Relaxed structures: Ga5Al7

One point defect at a time was put into Ga5Al7: Ga-on-Al antisite (next to 7 Al and 5 Ga); Ga vacancy (next to 10 Al and 2 Ga); Ga vacancy (next to 8 Al and 4 Ga). The perfect cell has 36 atoms. Its lattice was held, and the atoms relaxed.

Ga5Al7 (C2/m), relaxed in PBEsol:
{"group": "C2/m", "cell": {"a": 14.832, "b": 2.84, "c": 10.785, "beta": 117.92}, "sites": [["Al", "2d", 0, 0.5, 0.5], ["Al", "4i", 0.0274, 0, 0.7502], ["Al", "4i", 0.1402, 0.5, 0.2495], ["Al", "4i", 0.1659, 0.5, 0.9968], ["Ga", "2a", 0, 0, 0], ["Ga", "4i", 0.1642, 0, 0.4948], ["Ga", "4i", 0.1961, 0.5, 0.7524]]}

Ga5Al7 (C2/m), relaxed in r2SCAN+D4:
{"group": "C2/m", "cell": {"a": 14.665, "b": 2.821, "c": 10.694, "beta": 118.0}, "sites": [["Al", "2d", 0, 0.5, 0.5], ["Al", "4i", 0.028, 0, 0.751], ["Al", "4i", 0.14, 0.5, 0.2494], ["Al", "4i", 0.1661, 0.5, 0.9972], ["Ga", "2a", 0, 0, 0], ["Ga", "4i", 0.1631, 0, 0.4928], ["Ga", "4i", 0.1964, 0.5, 0.7529]]}

A neutral Ga-on-Al antisite (next to 7 Al and 5 Ga) in Ga5Al7 (C2/m), 36-atom cell, relaxed in r2SCAN:
36
Lattice="0 -8.5048 0 -7.3655 4.2524 0.2253 -2.6165 4.2524 -9.4254" pbc="T T T"
Al -5.054 -2.828 -9.33
Ga -5.102 0 -9.264
Al -5.054 2.828 -9.33
Al -4.211 -1.418 -6.996
Al -4.211 1.418 -6.996
Ga -6.68 2.834 -6.972
Al -4.212 4.252 -7.022
Ga -6.68 5.671 -6.972
Ga -6.724 0 -6.875
Al -9.109 1.423 -6.861
Al -9.097 4.252 -6.865
Al -9.109 7.082 -6.861
Ga -2.578 -4.252 -4.75
Ga -2.559 -1.413 -4.746
Ga -2.559 1.413 -4.746
Al -5.013 -2.834 -4.611
Al -4.998 0 -4.603
Al -5.013 2.834 -4.611
Ga -7.435 4.252 -4.457
Ga -7.45 -1.42 -4.435
Ga -7.45 1.42 -4.435
Al -0.876 -7.086 -2.333
Ga -3.302 -5.678 -2.278
Al -0.894 -4.252 -2.322
Ga -3.302 -2.827 -2.278
Al -0.876 -1.418 -2.333
Al -5.768 -4.252 -2.193
Al -5.764 -1.416 -2.199
Ga -3.29 0 -2.248
Al -5.764 1.416 -2.199
Al -4.893 -5.667 0.114
Al -4.893 -2.838 0.114
Al -4.875 0 0.107
Ga -7.346 -4.252 0.224
Ga -7.329 -1.42 0.218
Ga -7.329 1.42 0.218

A neutral Ga-on-Al antisite (next to 7 Al and 5 Ga) in Ga5Al7 (C2/m), 36-atom cell, relaxed in PBEsol:
36
Lattice="0 -8.521 0 -7.4131 4.2605 0.2174 -2.6444 4.2605 -9.4562" pbc="T T T"
Al -5.1 -2.834 -9.363
Al -5.1 2.834 -9.363
Ga -5.137 0 -9.315
Al -4.239 -1.42 -7.019
Al -4.239 1.42 -7.019
Ga -6.729 2.839 -6.988
Al -4.241 4.26 -7.038
Ga -6.729 5.682 -6.988
Ga -6.762 0 -6.92
Al -9.172 1.424 -6.887
Al -9.165 4.26 -6.893
Al -9.172 7.097 -6.887
Ga -2.586 -4.26 -4.742
Ga -2.573 -1.418 -4.742
Ga -2.573 1.418 -4.742
Al -5.045 -2.839 -4.628
Al -5.036 0 -4.623
Al -5.045 2.839 -4.628
Ga -7.504 -1.423 -4.482
Ga -7.504 1.423 -4.482
Ga -7.492 4.26 -4.5
Al -0.887 -7.1 -2.346
Ga -3.332 -5.688 -2.287
Al -0.904 -4.26 -2.334
Ga -3.332 -2.833 -2.287
Al -0.887 -1.421 -2.346
Ga -3.319 0 -2.266
Al -5.815 -4.26 -2.211
Al -5.814 -1.418 -2.216
Al -5.814 1.418 -2.216
Al -4.929 -2.843 0.112
Al -4.915 0 0.105
Al -4.929 2.843 0.112
Ga -7.397 -4.26 0.217
Ga -7.384 -1.423 0.214
Ga -7.384 1.423 0.214

A neutral Ga-on-Al antisite (next to 7 Al and 5 Ga) in Ga5Al7 (C2/m), 36-atom cell, relaxed in r2SCAN+D4:
36
Lattice="0 -8.4623 0 -7.3291 4.2311 0.2253 -2.6018 4.2311 -9.3667" pbc="T T T"
Al -5.027 -2.815 -9.275
Al -5.027 2.815 -9.275
Ga -5.07 0 -9.213
Al -4.189 -1.41 -6.955
Al -4.189 1.41 -6.955
Al -4.19 4.231 -6.979
Ga -6.645 2.819 -6.924
Ga -6.645 5.643 -6.924
Ga -6.687 0 -6.833
Al -9.064 1.415 -6.816
Al -9.053 4.231 -6.821
Al -9.064 7.047 -6.816
Ga -2.563 -4.231 -4.719
Ga -2.547 -1.406 -4.716
Ga -2.547 1.406 -4.716
Al -4.986 -2.819 -4.582
Al -4.973 0 -4.573
Al -4.986 2.819 -4.582
Ga -7.412 -1.413 -4.408
Ga -7.412 1.413 -4.408
Ga -7.399 4.231 -4.429
Al -0.87 -7.051 -2.32
Ga -3.287 -5.649 -2.264
Al -0.887 -4.231 -2.308
Ga -3.287 -2.814 -2.264
Al -0.87 -1.411 -2.32
Al -5.739 -4.231 -2.176
Al -5.736 -1.408 -2.182
Ga -3.274 0 -2.236
Al -5.736 1.408 -2.182
Al -4.868 -5.639 0.12
Al -4.868 -2.824 0.12
Al -4.853 0 0.112
Ga -7.31 -4.231 0.225
Ga -7.293 -1.414 0.218
Ga -7.293 1.414 0.218

A neutral Ga vacancy (next to 10 Al and 2 Ga) in Ga5Al7 (C2/m), 36-atom cell, relaxed in r2SCAN:
{"group": "C2/m", "cell": {"a": 14.738, "b": 8.505, "c": 10.756, "beta": 117.95}, "sites": [["Al", "2d", 0, 0.5, 0.5], ["Al", "4h", 0, 0.1665, 0.5], ["Al", "4i", 0.028, 0, 0.7531], ["Al", "4i", 0.1372, 0.5, 0.2442], ["Al", "4i", 0.162, 0.5, 0.9959], ["Al", "8j", 0.0281, 0.3326, 0.7506], ["Al", "8j", 0.1391, 0.1643, 0.2466], ["Al", "8j", 0.1657, 0.1636, 0.9967], ["Ga", "4g", 0, 0.3132, 0], ["Ga", "4i", 0.1649, 0, 0.4978], ["Ga", "4i", 0.195, 0.5, 0.7513], ["Ga", "8j", 0.1626, 0.3332, 0.4905], ["Ga", "8j", 0.1968, 0.1663, 0.7516]]}

A neutral Ga vacancy (next to 10 Al and 2 Ga) in Ga5Al7 (C2/m), 36-atom cell, relaxed in PBEsol:
{"group": "C2/m", "cell": {"a": 14.832, "b": 8.521, "c": 10.785, "beta": 117.92}, "sites": [["Al", "2d", 0, 0.5, 0.5], ["Al", "4h", 0, 0.1662, 0.5], ["Al", "4i", 0.0272, 0, 0.7534], ["Al", "4i", 0.1371, 0.5, 0.2442], ["Al", "4i", 0.1622, 0.5, 0.9956], ["Al", "8j", 0.0275, 0.3327, 0.7495], ["Al", "8j", 0.1386, 0.1638, 0.2458], ["Al", "8j", 0.1653, 0.1636, 0.9968], ["Ga", "4g", 0, 0.3144, 0], ["Ga", "4i", 0.1658, 0, 0.4994], ["Ga", "4i", 0.1944, 0.5, 0.75], ["Ga", "8j", 0.1639, 0.3329, 0.4924], ["Ga", "8j", 0.1964, 0.1664, 0.7512]]}

A neutral Ga vacancy (next to 10 Al and 2 Ga) in Ga5Al7 (C2/m), 36-atom cell, relaxed in r2SCAN+D4:
{"group": "C2/m", "cell": {"a": 14.665, "b": 8.462, "c": 10.694, "beta": 118.0}, "sites": [["Al", "2d", 0, 0.5, 0.5], ["Al", "4h", 0, 0.1664, 0.5], ["Al", "4i", 0.028, 0, 0.7534], ["Al", "4i", 0.137, 0.5, 0.2443], ["Al", "4i", 0.162, 0.5, 0.9963], ["Al", "8j", 0.028, 0.3325, 0.7506], ["Al", "8j", 0.1391, 0.1643, 0.2468], ["Al", "8j", 0.1658, 0.1634, 0.9973], ["Ga", "4g", 0, 0.3127, 0], ["Ga", "4i", 0.1651, 0, 0.4978], ["Ga", "4i", 0.1947, 0.5, 0.7512], ["Ga", "8j", 0.1627, 0.3333, 0.4909], ["Ga", "8j", 0.1967, 0.1664, 0.7516]]}

A neutral Ga vacancy (next to 8 Al and 4 Ga) in Ga5Al7 (C2/m), 36-atom cell, relaxed in r2SCAN:
35
Lattice="0 -8.5048 0 -7.3655 4.2524 0.2253 -2.6165 4.2524 -9.4254" pbc="T T T"
Al -5.108 2.826 -9.313
Al -5.108 5.679 -9.313
Al -7.56 -1.391 -9.249
Al -5.137 0 -9.247
Al -7.56 1.391 -9.249
Al -4.218 -1.401 -6.986
Al -4.218 1.401 -6.986
Ga -6.702 2.759 -6.961
Al -4.249 4.252 -6.99
Ga -6.702 5.745 -6.961
Al -9.122 1.413 -6.871
Al -9.089 4.252 -6.87
Al -9.122 7.092 -6.871
Ga -2.501 -4.252 -4.738
Ga -2.485 -1.427 -4.729
Ga -2.485 1.427 -4.729
Al -4.949 -2.834 -4.579
Ga -7.331 -1.363 -4.588
Al -4.911 0 -4.587
Ga -7.331 1.363 -4.588
Al -4.949 2.834 -4.579
Ga -7.381 4.252 -4.478
Al -0.887 -7.072 -2.383
Al -0.888 -4.252 -2.364
Al -0.887 -1.433 -2.383
Ga -3.303 -5.666 -2.211
Al -5.794 -4.252 -2.183
Ga -3.303 -2.838 -2.211
Al -5.791 -1.426 -2.179
Ga -3.322 0 -2.232
Al -5.791 1.426 -2.179
Ga -0.04 -5.659 -0.02
Ga -0.04 -2.846 -0.02
Ga -0.054 0 -0.018
Al -4.939 0 0.131

A neutral Ga vacancy (next to 8 Al and 4 Ga) in Ga5Al7 (C2/m), 36-atom cell, relaxed in PBEsol:
35
Lattice="0 -8.521 0 -7.4131 4.2605 0.2174 -2.6444 4.2605 -9.4562" pbc="T T T"
Al -5.152 2.836 -9.354
Al -5.152 5.685 -9.354
Al -7.625 -1.393 -9.279
Al -5.191 0 -9.263
Al -7.625 1.393 -9.279
Al -4.258 -1.408 -7.006
Al -4.258 1.408 -7.006
Ga -6.746 2.765 -6.986
Al -4.277 4.26 -7.007
Ga -6.746 5.756 -6.986
Al -9.183 1.407 -6.895
Al -9.155 4.26 -6.905
Al -9.183 7.114 -6.895
Ga -2.526 -4.26 -4.715
Ga -2.501 -1.424 -4.739
Ga -2.501 1.424 -4.739
Al -4.98 -2.84 -4.588
Ga -7.394 -1.368 -4.631
Al -4.961 0 -4.618
Ga -7.394 1.368 -4.631
Al -4.98 2.84 -4.588
Ga -7.427 4.26 -4.527
Al -0.891 -7.086 -2.404
Al -0.894 -4.26 -2.364
Al -0.891 -1.435 -2.404
Ga -3.341 0 -2.267
Ga -3.327 -5.679 -2.216
Al -5.84 -4.26 -2.197
Ga -3.327 -2.842 -2.216
Al -5.833 -1.429 -2.196
Al -5.833 1.429 -2.196
Ga -0.044 -5.669 -0.013
Ga -0.044 -2.851 -0.013
Ga -0.062 0 -0.028
Al -4.972 0 0.121

A neutral Ga vacancy (next to 8 Al and 4 Ga) in Ga5Al7 (C2/m), 36-atom cell, relaxed in r2SCAN+D4:
35
Lattice="0 -8.4623 0 -7.3291 4.2311 0.2253 -2.6018 4.2311 -9.3667" pbc="T T T"
Al -5.077 2.813 -9.257
Al -5.077 5.649 -9.257
Al -7.514 -1.384 -9.187
Al -5.105 0 -9.194
Al -7.514 1.384 -9.187
Al -4.199 -1.393 -6.943
Al -4.199 1.393 -6.943
Ga -6.665 2.743 -6.912
Al -4.225 4.231 -6.948
Ga -6.665 5.72 -6.912
Al -9.073 1.405 -6.824
Al -9.042 4.231 -6.827
Al -9.073 7.058 -6.824
Ga -2.497 -4.231 -4.704
Ga -2.478 -1.418 -4.7
Ga -2.478 1.418 -4.7
Al -4.931 -2.818 -4.552
Ga -7.303 -1.355 -4.556
Al -4.896 0 -4.563
Ga -7.303 1.355 -4.556
Al -4.931 2.818 -4.552
Ga -7.35 4.231 -4.449
Al -0.88 -7.036 -2.368
Al -0.88 -1.427 -2.368
Al -0.882 -4.231 -2.346
Ga -3.288 -5.638 -2.197
Al -5.764 -4.231 -2.168
Ga -3.288 -2.824 -2.197
Al -5.76 -1.419 -2.167
Ga -3.303 0 -2.225
Al -5.76 1.419 -2.167
Ga -0.032 -5.631 -0.02
Ga -0.032 -2.832 -0.02
Ga -0.045 0 -0.017
Al -4.908 0 0.134
